Relaxed structures: SiS2

In SiS2, one Si atom in 8 was replaced by Mn, Ni or Cu. All runs used one cell of 24 atoms, in which the atoms and the lattice relaxed.

Mn substituting for Si in SiS2 (I-42d), 1 in 8, spin-polarized, relaxed in r2SCAN (VASP):
{"group": "I-4", "cell": {"a": 7.852, "c": 17.421}, "sites": [["Mn", "2d", 0, 0.5, 0.75], ["S", "8g", 0.0117, 0.236, 0.4392], ["S", "8g", 0.0131, 0.732, 0.1865], ["S", "8g", 0.0208, 0.2335, 0.9373], ["S", "8g", 0.0245, 0.7478, 0.6901], ["Si", "2a", 0, 0, 0], ["Si", "2b", 0, 0, 0.5], ["Si", "2c", 0, 0.5, 0.25], ["Si", "8g", 0.2438, 0.2523, 0.3753]]}

Mn substituting for Si in SiS2 (I-42d), 1 in 8, spin-polarized, relaxed in PBEsol (GPAW):
{"group": "I-4", "cell": {"a": 7.731, "c": 17.335}, "sites": [["Mn", "2d", 0, 0.5, 0.75], ["S", "8g", 0.0071, 0.2404, 0.4385], ["S", "8g", 0.0085, 0.7383, 0.187], ["S", "8g", 0.0146, 0.2391, 0.9372], ["S", "8g", 0.0183, 0.7488, 0.6918], ["Si", "2a", 0, 0, 0], ["Si", "2b", 0, 0, 0.5], ["Si", "2c", 0, 0.5, 0.25], ["Si", "8g", 0.2451, 0.2512, 0.3748]]}

Ni substituting for Si in SiS2 (I-42d), 1 in 8, spin-polarized, relaxed in r2SCAN (VASP):
{"group": "I-4", "cell": {"a": 7.896, "c": 17.094}, "sites": [["Ni", "2d", 0, 0.5, 0.75], ["S", "8g", 0.0111, 0.732, 0.1863], ["S", "8g", 0.0143, 0.2329, 0.4369], ["S", "8g", 0.0195, 0.2337, 0.9372], ["S", "8g", 0.0254, 0.7423, 0.6932], ["Si", "2a", 0, 0, 0], ["Si", "2b", 0, 0, 0.5], ["Si", "2c", 0, 0.5, 0.25], ["Si", "8g", 0.2477, 0.2518, 0.3734]]}

Ni substituting for Si in SiS2 (I-42d), 1 in 8, spin-polarized, relaxed in PBEsol (GPAW):
{"group": "I-4", "cell": {"a": 7.809, "c": 16.894}, "sites": [["Ni", "2d", 0, 0.5, 0.75], ["S", "8g", 0.0053, 0.7368, 0.1861], ["S", "8g", 0.0092, 0.2372, 0.4364], ["S", "8g", 0.0151, 0.2389, 0.9372], ["S", "8g", 0.0221, 0.747, 0.6958], ["Si", "2a", 0, 0, 0], ["Si", "2b", 0, 0, 0.5], ["Si", "2c", 0, 0.5, 0.25], ["Si", "8g", 0.2477, 0.2513, 0.3727]]}

Cu substituting for Si in SiS2 (I-42d), 1 in 8, spin-polarized, relaxed in r2SCAN (VASP):
{"group": "I-4", "cell": {"a": 7.925, "c": 16.987}, "sites": [["Cu", "2d", 0, 0.5, 0.75], ["S", "8g", 0.0097, 0.7303, 0.1854], ["S", "8g", 0.0134, 0.2325, 0.4371], ["S", "8g", 0.0219, 0.2337, 0.9371], ["S", "8g", 0.0297, 0.7521, 0.6956], ["Si", "2a", 0, 0, 0], ["Si", "2b", 0, 0, 0.5], ["Si", "2c", 0, 0.5, 0.25], ["Si", "8g", 0.246, 0.252, 0.3726]]}

Cu substituting for Si in SiS2 (I-42d), 1 in 8, spin-polarized, relaxed in PBEsol (GPAW):
{"group": "I-4", "cell": {"a": 7.82, "c": 16.844}, "sites": [["Cu", "2d", 0, 0.5, 0.75], ["S", "8g", 0.0042, 0.7354, 0.1851], ["S", "8g", 0.0074, 0.237, 0.4364], ["S", "8g", 0.0177, 0.2393, 0.9374], ["S", "8g", 0.0247, 0.7578, 0.6971], ["Si", "2a", 0, 0, 0], ["Si", "2b", 0, 0, 0.5], ["Si", "2c", 0, 0.5, 0.25], ["Si", "8g", 0.2456, 0.2509, 0.3721]]}
